Relaxed structures: In4GaP3As2

In In4GaP3As2, every Ga atom was replaced by B or Al. Each began in the structure of In4GaP3As2, and the atoms and the lattice relaxed within its symmetry.

In4GaP3As2 (Imm2), relaxed in r2SCAN (VASP):
{"group": "Imm2", "cell": {"a": 4.16, "b": 20.894, "c": 5.88}, "sites": [["As", "4d", 0, 0.3014, 0.2407], ["Ga", "2a", 0, 0, 0.9994], ["In", "4d", 0, 0.194, 0.0072], ["In", "4d", 0, 0.4066, 0.9959], ["P", "2b", 0, 0.5, 0.2798], ["P", "4d", 0, 0.091, 0.2417]]}

In4GaP3As2 (Imm2), relaxed in LDA (GPAW):
{"group": "Imm2", "cell": {"a": 4.11, "b": 20.608, "c": 5.802}, "sites": [["As", "4d", 0, 0.3013, 0.7585], ["Ga", "2a", 0, 0, 0.0022], ["In", "4d", 0, 0.1942, 0.9925], ["In", "4d", 0, 0.4063, 0.0045], ["P", "2b", 0, 0.5, 0.7231], ["P", "4d", 0, 0.0917, 0.7569]]}

In4BP3As2 (Imm2), unstable to distortion according to a learned potential, relaxed in PBEsol (VASP):
{"group": "Imm2", "cell": {"a": 3.986, "b": 20.305, "c": 5.68}, "sites": [["As", "4d", 0, 0.3012, 0.7818], ["B", "2a", 0, 0, 0.9781], ["In", "4d", 0, 0.1872, 0.998], ["In", "4d", 0, 0.4142, 0.9981], ["P", "2b", 0, 0.5, 0.6653], ["P", "4d", 0, 0.0784, 0.7753]]}

In4AlP3As2 (Imm2), relaxed in r2SCAN (VASP):
{"group": "Imm2", "cell": {"a": 4.162, "b": 20.891, "c": 5.876}, "sites": [["Al", "2a", 0, 0, 0.9981], ["As", "4d", 0, 0.3014, 0.2411], ["In", "4d", 0, 0.1941, 0.0076], ["In", "4d", 0, 0.4066, 0.9955], ["P", "2b", 0, 0.5, 0.2812], ["P", "4d", 0, 0.0908, 0.2412]]}

In4AlP3As2 (Imm2), relaxed in PBEsol (VASP):
{"group": "Imm2", "cell": {"a": 4.153, "b": 20.818, "c": 5.856}, "sites": [["Al", "2a", 0, 0, 0.0031], ["As", "4d", 0, 0.3015, 0.7588], ["In", "4d", 0, 0.1939, 0.992], ["In", "4d", 0, 0.4066, 0.0048], ["P", "2b", 0, 0.5, 0.7197], ["P", "4d", 0, 0.0909, 0.7581]]}

In4AlP3As2 (Imm2), relaxed in LDA (GPAW):
{"group": "Imm2", "cell": {"a": 4.111, "b": 20.592, "c": 5.795}, "sites": [["Al", "2a", 0, 0, 0.9965], ["As", "4d", 0, 0.3014, 0.2418], ["In", "4d", 0, 0.1942, 0.0081], ["In", "4d", 0, 0.4063, 0.9951], ["P", "2b", 0, 0.5, 0.279], ["P", "4d", 0, 0.0912, 0.2422]]}
